Relaxed structures: SrZrO3

In SrZrO3, one Sr atom in 8 was replaced by Rb, In or Hf. All runs used one cell of 40 atoms, in which the atoms and the lattice relaxed.

Rb substituting for Sr in SrZrO3 (Pnma), 1 in 8, relaxed in r2SCAN:
40
Lattice="-5.8408 0 -5.8193 5.8623 0 -5.841 -0.0108 -8.2378 5.8301" pbc="T T T"
Sr -0.156 -2.063 -8.712
O 1.279 -3.804 -7.496
O 1.356 -0.317 -7.409
O -1.584 -3.749 -7.151
O 4.268 -0.369 -7.162
O -1.611 -0.308 -7.123
O -0.102 -6.178 -6.238
Zr 0.023 -4.113 -5.837
Sr -3.037 -2.07 -5.833
Sr 2.814 -2.049 -5.844
Zr 0.017 -0.012 -5.822
O 0.149 -2.057 -5.408
O 1.72 -4.365 -4.623
O -1.387 -8.076 -4.313
O -1.387 -4.281 -4.313
O -2.888 -2.064 -3.295
O 2.964 -2.055 -3.306
Zr 2.915 -8.237 -2.918
Rb 0.066 -6.178 -2.913
Zr -2.943 -4.122 -2.908
Zr 2.915 -4.12 -2.918
Sr -0.167 -2.056 -2.882
O -3.042 -6.178 -2.488
O 3.047 -6.178 -2.531
O 1.268 -0.315 -1.666
O 1.345 -3.801 -1.579
O -1.622 -3.811 -1.293
O -0.179 -6.178 -0.162
Sr -2.784 -6.178 0.036
Sr 3.087 -6.178 0.035
Zr 0.006 -4.107 0.008
Zr 0.012 -0.006 -0.007
O 0.139 -2.061 0.422
O -4.142 -7.991 1.218
O 1.629 -7.898 1.285
O 1.629 -4.458 1.285
O -1.27 -8.062 1.663
O -1.27 -4.295 1.663
Sr 0.085 -6.178 2.84
Zr 2.898 -8.235 2.911

Rb substituting for Sr in SrZrO3 (Pnma), 1 in 8, relaxed in PBEsol:
40
Lattice="-5.8138 0 -5.7794 5.837 0 -5.8027 -0.0116 -8.1943 5.791" pbc="T T T"
Sr -0.179 -2.05 -8.649
O 1.26 -3.766 -7.462
O 1.338 -0.336 -7.372
O -1.587 -3.713 -7.092
O 4.238 -0.384 -7.103
O -1.614 -0.317 -7.064
O -0.109 -6.146 -6.21
Zr 0.025 -4.09 -5.8
Sr -3.039 -2.058 -5.8
Sr 2.786 -2.039 -5.811
Zr 0.018 -0.014 -5.781
O 0.164 -2.047 -5.35
O 1.729 -4.353 -4.608
O -1.37 -8.025 -4.274
O -1.37 -4.266 -4.274
O -2.86 -2.054 -3.29
O 2.966 -2.043 -3.302
Zr 2.899 -8.193 -2.898
Rb 0.075 -6.146 -2.895
Zr -2.933 -4.1 -2.888
Zr 2.899 -4.099 -2.898
Sr -0.19 -2.047 -2.858
O -3.034 -6.146 -2.451
O 3.028 -6.146 -2.497
O 1.248 -0.331 -1.671
O 1.326 -3.761 -1.581
O -1.626 -3.78 -1.273
O -0.195 -6.146 -0.17
Sr -2.755 -6.146 0.041
Sr 3.096 -6.146 0.04
Zr 0.006 -4.083 0.01
Zr 0.014 -0.007 -0.008
O 0.152 -2.05 0.441
O -4.108 -7.939 1.195
O 1.635 -7.834 1.261
O 1.635 -4.458 1.261
O -1.249 -8.013 1.669
O -1.249 -4.279 1.669
Sr 0.098 -6.146 2.812
Zr 2.881 -8.191 2.891

Rb substituting for Sr in SrZrO3 (Pnma), 1 in 8, relaxed in r2SCAN+D3(BJ)-ATM:
40
Lattice="-5.8259 0 -5.8041 5.8504 0 -5.8288 -0.0122 -8.2216 5.8165" pbc="T T T"
Sr -0.157 -2.056 -8.692
Zr 2.92 0.001 -8.729
O 1.271 -3.798 -7.485
O 1.349 -0.317 -7.397
O -1.584 -3.739 -7.128
O 4.254 -0.372 -7.141
O -1.611 -0.31 -7.101
O -0.104 -6.166 -6.224
Zr 0.025 -4.105 -5.824
Sr -3.031 -2.067 -5.818
Sr 2.807 -2.044 -5.831
Zr -5.813 -0.006 -5.811
Zr 0.019 -0.012 -5.808
O 0.157 -2.054 -5.393
O 1.723 -4.361 -4.618
O -1.376 -8.065 -4.295
O -1.376 -4.267 -4.295
O -2.885 -2.061 -3.288
O 2.953 -2.05 -3.301
Rb 0.068 -6.166 -2.907
Zr -2.936 -4.114 -2.901
Zr 2.908 -4.112 -2.912
Sr -0.169 -2.054 -2.875
O -3.033 -6.166 -2.478
O 3.045 -6.166 -2.526
O 1.259 -0.313 -1.669
O 1.337 -3.794 -1.581
O -1.623 -3.8 -1.285
O -0.187 -6.166 -0.161
Sr -2.777 -6.166 0.036
Sr 3.083 -6.166 0.032
Zr 0.006 -4.099 0.008
O 0.145 -2.057 0.423
O -4.128 -7.971 1.211
O 1.631 -7.876 1.274
O 1.631 -4.457 1.274
O -1.261 -8.053 1.667
O -1.261 -4.279 1.667
Sr 0.086 -6.166 2.833
Zr 2.89 -8.218 2.903

In substituting for Sr in SrZrO3 (Pnma), 1 in 8, spin-polarized, relaxed in r2SCAN:
40
Lattice="-5.8172 0 -5.7688 5.857 0 -5.809 -0.0199 -8.2159 5.7889" pbc="T T T"
Sr -0.193 -2.076 -8.621
O 1.271 -3.828 -7.467
O 1.353 -0.417 -7.385
O -1.614 -0.357 -7.059
O -1.606 -3.789 -7.029
O 4.231 -0.319 -7.049
O -0.036 -6.162 -6.216
Zr 0.037 -8.199 -5.763
Zr 0.037 -4.125 -5.763
Sr 2.783 -2.07 -5.836
Sr -3.054 -2.038 -5.816
Zr 0.013 -0.027 -5.791
O 0.107 -2.063 -5.348
O 1.79 -4.295 -4.649
O -1.221 -7.838 -4.108
O -1.221 -4.486 -4.108
O -2.773 -2.074 -3.318
O 3.064 -2.034 -3.338
Zr 2.876 -8.195 -2.901
Zr -2.964 -4.072 -2.882
Zr 2.876 -4.129 -2.901
Zr 2.873 -0.036 -2.902
In -0.421 -6.162 -2.806
Sr -0.212 -2.032 -2.832
O 3.052 -6.162 -2.525
O -2.8 -6.162 -2.435
O 1.251 -0.28 -1.678
O 1.333 -3.691 -1.596
O -1.634 -3.751 -1.27
O -0.19 -6.162 -0.508
Sr 3.093 -6.162 -0.006
Zr -0.007 -4.081 -0.002
Sr -2.767 -6.162 0.093
O 0.087 -2.045 0.441
O -4.067 -8.028 1.16
O 1.663 -7.838 1.233
O 1.663 -4.485 1.233
O -1.236 -7.944 1.644
O -1.236 -4.38 1.644
Sr 0.049 -6.162 2.872

In substituting for Sr in SrZrO3 (Pnma), 1 in 8, spin-polarized, relaxed in PBEsol:
40
Lattice="-5.79 0 -5.7361 5.8277 0 -5.7742 -0.0188 -8.1704 5.7551" pbc="T T T"
Sr -0.206 -2.062 -8.569
O 1.252 -3.785 -7.43
O 1.331 -0.426 -7.354
O -1.61 -3.751 -6.981
O -1.619 -0.36 -7.006
O 4.199 -0.334 -7
O -0.054 -6.128 -6.197
Sr 2.753 -2.058 -5.803
Sr -3.056 -2.027 -5.783
Zr 0.013 -0.03 -5.754
Zr 0.036 -8.155 -5.736
Zr 0.036 -4.101 -5.736
O 0.115 -2.052 -5.3
O 1.787 -4.288 -4.631
O -1.208 -7.787 -4.076
O -1.208 -4.469 -4.076
O -2.749 -2.06 -3.315
O 3.06 -2.025 -3.334
Zr 2.862 -8.151 -2.883
Zr -2.948 -4.056 -2.862
Zr 2.862 -4.105 -2.883
Zr 2.861 -0.029 -2.881
In -0.351 -6.128 -2.799
Sr -0.225 -2.023 -2.813
O 3.019 -6.128 -2.488
O -2.848 -6.128 -2.409
O 1.234 -0.3 -1.675
O 1.312 -3.66 -1.599
O -1.638 -3.725 -1.251
O -0.18 -6.128 -0.515
Sr 3.093 -6.128 0.005
Zr -0.006 -4.055 0.001
Sr -2.733 -6.128 0.089
O 0.096 -2.033 0.455
O -4.041 -7.967 1.143
O 1.666 -7.792 1.215
O 1.666 -4.464 1.215
O -1.223 -7.883 1.644
O -1.223 -4.373 1.644
Sr 0.077 -6.128 2.849

In substituting for Sr in SrZrO3 (Pnma), 1 in 8, spin-polarized, relaxed in r2SCAN+D3(BJ)-ATM:
40
Lattice="-5.8032 0 -5.7572 5.8432 0 -5.7977 -0.02 -8.1984 5.7775" pbc="T T T"
Sr -0.193 -2.071 -8.604
O 1.264 -3.819 -7.455
O 1.345 -0.418 -7.374
O -1.606 -3.777 -7.011
O -1.614 -0.357 -7.042
O 4.217 -0.322 -7.032
O -0.038 -6.149 -6.205
Zr 0.037 -8.182 -5.752
Zr 0.037 -4.115 -5.752
Sr 2.775 -2.065 -5.824
Sr -3.048 -2.034 -5.804
Zr 0.013 -0.026 -5.779
O 0.108 -2.059 -5.334
O 1.788 -4.289 -4.644
O -1.215 -7.82 -4.095
O -1.215 -4.478 -4.095
O -2.766 -2.069 -3.315
O 3.057 -2.03 -3.335
Zr 2.869 -8.176 -2.895
Zr -2.957 -4.064 -2.876
Zr 2.869 -4.121 -2.895
Zr 2.867 -0.035 -2.896
In -0.41 -6.149 -2.803
Sr -0.213 -2.028 -2.827
O 3.051 -6.149 -2.515
O -2.797 -6.149 -2.428
O 1.244 -0.281 -1.678
O 1.325 -3.682 -1.597
O -1.634 -3.742 -1.264
O -0.188 -6.149 -0.513
Sr 3.089 -6.149 -0.005
Zr -0.006 -4.073 -0.002
Sr -2.759 -6.149 0.092
O 0.088 -2.041 0.443
O -4.055 -8.009 1.154
O 1.662 -7.819 1.228
O 1.662 -4.479 1.228
O -1.231 -7.925 1.644
O -1.231 -4.372 1.644
Sr 0.054 -6.149 2.867

In substituting for Sr in SrZrO3 (Pnma), 1 in 8, spin-polarized, relaxed in HSE06:
40
Lattice="-5.8079 0 -5.7545 5.8455 0 -5.7926 -0.0188 -8.1975 5.7735" pbc="T T T"
Sr -0.19 -2.071 -8.598
O 1.274 -3.822 -7.442
O 1.354 -0.408 -7.363
O -1.6 -3.786 -7.015
O -1.607 -0.353 -7.045
O 4.227 -0.312 -7.034
O -0.036 -6.148 -6.195
Sr 2.782 -2.066 -5.819
Sr -3.045 -2.033 -5.8
Zr 0.014 -0.027 -5.778
Zr 0.039 -8.18 -5.749
Zr 0.039 -4.116 -5.749
O 0.106 -2.059 -5.34
O 1.779 -4.287 -4.628
O -1.225 -7.824 -4.103
O -1.225 -4.472 -4.103
O -2.769 -2.07 -3.305
O 3.058 -2.029 -3.324
Zr 2.874 -8.178 -2.892
Zr -2.957 -4.062 -2.875
Zr 2.874 -4.119 -2.893
Zr 2.869 -0.037 -2.894
In -0.435 -6.148 -2.799
Sr -0.208 -2.027 -2.825
O 3.04 -6.148 -2.523
O -2.79 -6.148 -2.432
O 1.256 -0.276 -1.668
O 1.335 -3.691 -1.589
O -1.626 -3.746 -1.271
O -0.186 -6.148 -0.499
Sr 3.081 -6.148 -0.006
Zr -0.005 -4.071 -0.004
Sr -2.765 -6.148 0.095
O 0.087 -2.04 0.433
O -4.067 -8.009 1.165
O 1.656 -7.827 1.236
O 1.656 -4.469 1.236
O -1.239 -7.929 1.633
O -1.239 -4.367 1.633
Sr 0.035 -6.148 2.864

Hf substituting for Sr in SrZrO3 (Pnma), 1 in 8, relaxed in r2SCAN:
40
Lattice="-5.8632 0 -5.7468 5.8312 0 -5.7147 0.016 -8.1555 5.7308" pbc="T T T"
Sr -0.216 -2.092 -8.534
O 1.25 -0.459 -7.384
O 1.264 -3.782 -7.31
O -1.71 -3.825 -6.926
O -1.73 -0.377 -6.913
O 4.137 -0.253 -6.91
O -0.199 -6.117 -6.18
Sr -3.175 -2.075 -5.821
Sr 2.672 -2.003 -5.805
Zr -0.026 -0.009 -5.792
Zr -0.027 -8.128 -5.71
Zr -0.027 -4.105 -5.71
O 0.059 -2.049 -5.276
O 1.542 -7.582 -4.375
O 1.542 -4.651 -4.375
O -1.022 -7.574 -3.811
O -1.022 -4.659 -3.811
O -2.761 -2.033 -3.354
O 3.086 -2.045 -3.338
Hf 0.371 -6.117 -3.096
Zr -2.907 -8.135 -2.851
Zr -2.907 -4.099 -2.851
Zr 2.919 -4.076 -2.856
Zr -2.928 -0.002 -2.872
Sr -0.2 -1.986 -2.803
O -3.123 -6.117 -2.445
O 2.461 -6.117 -2.351
O 1.267 -3.619 -1.653
O 1.28 -0.296 -1.579
O -1.714 -3.7 -1.182
O -0.075 -6.117 -1.039
Zr -0.01 -4.069 -0.062
Sr -2.703 -6.117 -0.015
Sr 3.111 -6.117 0.04
O 0.075 -2.029 0.455
O 1.686 -7.831 1.195
O 1.686 -4.402 1.195
O -1.271 -7.704 1.592
O -1.271 -4.529 1.592
Sr 0.262 -6.117 2.844

Hf substituting for Sr in SrZrO3 (Pnma), 1 in 8, relaxed in PBEsol:
40
Lattice="-5.8384 0 -5.7134 5.8024 0 -5.6773 0.018 -8.1087 5.6954" pbc="T T T"
Sr -0.228 -2.08 -8.477
O 1.252 -3.755 -7.268
O 1.237 -0.461 -7.344
O -1.709 -3.79 -6.88
O -1.728 -0.381 -6.867
O 4.112 -0.264 -6.862
O -0.213 -6.082 -6.148
Sr -3.174 -2.063 -5.79
Sr 2.647 -1.991 -5.772
Zr -0.027 -0.003 -5.755
Zr -0.032 -8.085 -5.672
Zr -0.032 -4.078 -5.672
O 0.065 -2.033 -5.235
O 1.541 -7.53 -4.356
O 1.541 -4.633 -4.356
O -1.016 -7.536 -3.784
O -1.016 -4.627 -3.784
O -2.744 -2.02 -3.345
O 3.076 -2.034 -3.327
Hf 0.375 -6.082 -3.081
Zr -2.896 -8.093 -2.838
Zr -2.896 -4.07 -2.838
Zr 2.905 -4.055 -2.839
Sr -0.21 -1.975 -2.782
O -3.108 -6.082 -2.428
O 2.449 -6.082 -2.322
O 1.255 -3.593 -1.649
O 1.27 -0.299 -1.573
O -1.71 -3.674 -1.172
O -0.077 -6.082 -1.026
Zr -0.009 -4.052 -0.059
Sr -2.682 -6.082 -0.017
Sr 3.102 -6.082 0.044
O 0.083 -2.021 0.46
O 1.683 -7.781 1.185
O 1.683 -4.382 1.185
O -1.259 -7.649 1.587
O -1.259 -4.514 1.587
Zr -2.897 -8.108 2.838
Sr 0.272 -6.082 2.828

Hf substituting for Sr in SrZrO3 (Pnma), 1 in 8, relaxed in r2SCAN+D3(BJ)-ATM:
40
Lattice="-5.8518 0 -5.7353 5.8182 0 -5.7015 0.0168 -8.137 5.7184" pbc="T T T"
Sr -0.219 -2.088 -8.515
O 1.243 -0.456 -7.372
O 1.258 -3.772 -7.297
O -1.71 -3.813 -6.909
O -1.731 -0.377 -6.896
O 4.125 -0.255 -6.892
O -0.201 -6.103 -6.167
Sr -3.173 -2.07 -5.809
Sr 2.662 -1.999 -5.792
Zr -0.027 -0.006 -5.779
Zr -0.028 -8.112 -5.696
Zr -0.028 -4.094 -5.696
O 0.059 -2.042 -5.262
O 1.543 -7.565 -4.37
O 1.543 -4.641 -4.37
O -1.018 -7.559 -3.8
O -1.018 -4.647 -3.8
O -2.755 -2.028 -3.351
O 3.08 -2.04 -3.334
Hf 0.372 -6.103 -3.088
Zr 2.914 -4.067 -2.85
Zr -2.921 -0.001 -2.867
Zr -2.901 -8.118 -2.847
Zr -2.901 -4.088 -2.847
Sr -0.202 -1.981 -2.797
O -3.116 -6.103 -2.441
O 2.455 -6.103 -2.341
O 1.26 -3.612 -1.654
O 1.275 -0.297 -1.579
O -1.714 -3.691 -1.177
O -0.078 -6.103 -1.034
Zr -0.01 -4.063 -0.061
Sr -2.696 -6.103 -0.018
Sr 3.108 -6.103 0.042
O 0.076 -2.026 0.456
O 1.685 -7.812 1.19
O 1.685 -4.393 1.19
O -1.265 -7.683 1.592
O -1.265 -4.523 1.592
Sr 0.264 -6.103 2.84
